Relaxed structures: Ga3NAs2

In Ga3NAs2, one As atom in 8 (site 2 of 2) was replaced by Si or Se. All runs used one cell of 24 atoms, in which the atoms and the lattice relaxed.

Si substituting for As (site 2 of 2) in Ga3NAs2 (P3m1), 1 in 8, relaxed in PBEsol (VASP):
{"group": "P3m1", "cell": {"a": 7.448, "c": 9.312}, "sites": [["As", "1b", "1/3", "2/3", 0.7422], ["As", "3d", 0.3344, 0.1672, 0.7369], ["As", "3d", 0.502, 0.004, 0.1016], ["Ga", "1a", 0, 0, 0.3592], ["Ga", "1b", "1/3", "2/3", 0.0017], ["Ga", "1c", "2/3", "1/3", 0.6256], ["Ga", "3d", 0.0047, 0.5024, 0.3655], ["Ga", "3d", 0.1678, 0.3355, 0.6289], ["Ga", "3d", 0.3248, 0.1624, 0.9959], ["N", "1c", "2/3", "1/3", 0.4185], ["N", "3d", 0.1701, 0.3402, 0.421], ["Si", "1a", 0, 0, 0.1035]]}

Se substituting for As (site 2 of 2) in Ga3NAs2 (P3m1), 1 in 8, relaxed in PBEsol (VASP):
{"group": "P3m1", "cell": {"a": 7.516, "c": 9.275}, "sites": [["As", "1b", "1/3", "2/3", 0.7319], ["As", "3d", 0.0046, 0.5023, 0.1031], ["As", "3d", 0.3317, 0.1658, 0.7344], ["Ga", "1a", 0, 0, 0.3794], ["Ga", "1b", "1/3", "2/3", 0.9925], ["Ga", "1c", "2/3", "1/3", 0.6312], ["Ga", "3d", 0.1668, 0.3335, 0.6282], ["Ga", "3d", 0.3456, 0.1728, 0.994], ["Ga", "3d", 0.5019, 0.0039, 0.3703], ["N", "1c", "2/3", "1/3", 0.4211], ["N", "3d", 0.1641, 0.3282, 0.4183], ["Se", "1a", 0, 0, 0.099]]}
